Relaxed structures: Nb3S4

In Nb3S4, one S atom in 16 (6-fold site) was replaced by Cl or Se. All runs used one cell of 28 atoms, in which the atoms and the lattice relaxed.

Cl substituting for S (6-fold site) in Nb3S4 (P63/m), 1 in 16, relaxed in PBE (Quantum ESPRESSO):
{"group": "P-6", "cell": {"a": 9.702, "c": 6.767}, "sites": [["Cl", "1b", 0, 0, 0.5], ["Nb", "3j", 0.1565, 0.7096, 0], ["Nb", "3k", 0.1532, 0.7091, 0.5], ["Nb", "6l", 0.0374, 0.2262, 0.2372], ["S", "1a", 0, 0, 0], ["S", "2h", "1/3", "2/3", 0.2526], ["S", "3j", 0.0118, 0.3987, 0], ["S", "3k", 0.0116, 0.3901, 0.5], ["S", "6l", 0.3144, 0.2736, 0.248]]}

Se substituting for S (6-fold site) in Nb3S4 (P63/m), 1 in 16, relaxed in PBE (Quantum ESPRESSO):
{"group": "P-6", "cell": {"a": 9.688, "c": 6.804}, "sites": [["Nb", "3j", 0.156, 0.7073, 0], ["Nb", "3k", 0.1537, 0.7056, 0.5], ["Nb", "6l", 0.0375, 0.2232, 0.2405], ["S", "1a", 0, 0, 0], ["S", "2h", "1/3", "2/3", 0.2519], ["S", "3j", 0.0125, 0.3971, 0], ["S", "3k", 0.0133, 0.3904, 0.5], ["S", "6l", 0.3169, 0.2764, 0.2482], ["Se", "1b", 0, 0, 0.5]]}
